NbNi2Al8 (Immm)

This crystal was derived from NbIr2Al8 (Immm) by replacing Ir by Ni.

Method
Structure relaxed by r2SCAN in our DFT code. Relaxed separately: the hybrid HSE06 (our DFT code), PBEsol (our DFT code) and the machine-learned potential PET-OMat-S.

Computing times, on virtual CPUs of a shared AMD EPYC server
Method | k-points | One run
r2SCAN (our DFT code) | 9×9×9 | 1.7 min on 1 CPU
r2SCAN (VASP) | 9×9×9 | not given
PBEsol (our DFT code) | 9×9×9 | 64 s on 1 CPU
r2SCAN+rVV10 (our DFT code) | 9×9×9 | 62 s on 1 CPU
MS-B86bl (VASP) | 9×9×9 | not given
HISS (our DFT code) | 9×9×9 | 60 s on 12 CPUs
HSE06 (our DFT code) | 9×9×9 | 48 s on 12 CPUs
PET-OMat-S | n/a | under 1 s on 1 CPU
One run is the wall time to compute the 11-atom cell from scratch, at fixed geometry with those k-points, plus any analysis of its bands, orbitals and charges, which differs between methods.

The properties listed below are for a state with no moment on Ni. HSE06 tends to make a metal's bands too wide and its moments too large, so a GGA is often nearer to measurement. The density of states is a broadened average over interpolated bands, and can be 20% or more from the value at the Fermi level itself.

Structure
data_NbNi2Al8
_symmetry_space_group_name_H-M 'Immm'
_symmetry_Int_Tables_number 71
_cell_length_a 3.846
_cell_length_b 7.17
_cell_length_c 11.773
_cell_angle_alpha 90
_cell_angle_beta 90
_cell_angle_gamma 90
loop_
_atom_site_label
_atom_site_fract_x
_atom_site_fract_y
_atom_site_fract_z
Al1 0 0.1929 0.5
Al2 0.5 0 0.1598
Al3 0 0.2801 0.1635
Nb1 0 0 0
Ni1 0 0 0.3018

Stability
At 0 K, PBEsol finds no imaginary vibration at the zone centre.

Properties
Property | r2SCAN | HSE06 | PBEsol | PET-OMat-S
Formation energy (eV/atom) | −0.400 | −0.424 | −0.373 | −0.381
Volume per atom (Å³) | 14.76 | 14.80 | 14.72 | 14.99
Bulk modulus (GPa) | n/a | n/a | n/a | 117
Density of states within 0.4 eV of E_F (states/eV per atom) | 0.29 | 0.24 | 0.32 | n/a
Highest phonon at Γ (cm⁻¹) | n/a | n/a | 413 | 405

It has no band gap in r2SCAN. It has none in HISS or HSE06 either.